Computed properties of EuPtAlGa2 (Imm2)

EuPtAlGa2 was modelled from EuPtGa3 (I4mm; itself made from CaPtGa3 by substitution) by replacing 33.3% of the Ga by Al in an ordered pattern.

PBEsol: plane-wave DFT (our DFT code), gave the structure
optB86b-vdW+U: plane-wave DFT (VASP; U = 6 eV on Eu f), at the PBEsol geometry
MACE-MPA-0: machine-learned potential, relaxed for itself

Computing times, on virtual CPUs of a shared Intel Xeon (Granite Rapids) server
Method | k-points | One run
PBEsol (our DFT code) | 11×11×11 | 1.8 min on 16 CPUs
optB86b-vdW+U (VASP) | 11×11×11 | not given
r2SCAN (our DFT code) | 11×11×11 | 6.9 min on 4 CPUs
MACE-MPA-0 | n/a | under 1 s on 1 CPU
One run is the wall time to compute the 5-atom cell from scratch, at fixed geometry with those k-points, plus any analysis of its bands, orbitals and charges, which differs between methods.

The density of states is a broadened average over interpolated bands, and can be 20% or more from the value at the Fermi level itself. PBEsol: Without U the 4f levels lie too near the Fermi level. optB86b-vdW+U: An open 4f shell can settle in one of several states. The spins were started parallel, and another order may lie lower.

The crystal is orthorhombic (Imm2). Its primitive cell in extended XYZ format, in Å:
5
Lattice="-2.1248 2.0927 -5.3932 2.1248 -2.0927 -5.3932 -2.1249 -2.0928 5.3932" pbc="T T T"
Al -2.125 0 -2.639
Ga 0 -2.093 -2.667
Ga 0 0 -4.255
Eu 0 0 -10.687
Pt 0 0 -6.719

Property | PBEsol | optB86b-vdW+U | MACE-MPA-0
Formation energy (eV/atom) | −0.786 | n/a | −0.766
Spin moment per atom (μB) | 1.36 | 1.41 | n/a
Volume per atom (Å³) | 19.19 | n/a | 20.18
Bulk modulus (GPa) | n/a | n/a | 68
Density of states at E_F (states/eV per atom) | 0.68 | 0.39 | n/a

It has no band gap in PBEsol, and the states at the Fermi level are mainly Eu f.

At 0 K, MACE-MPA-0 finds no imaginary vibration in a supercell of 40 atoms.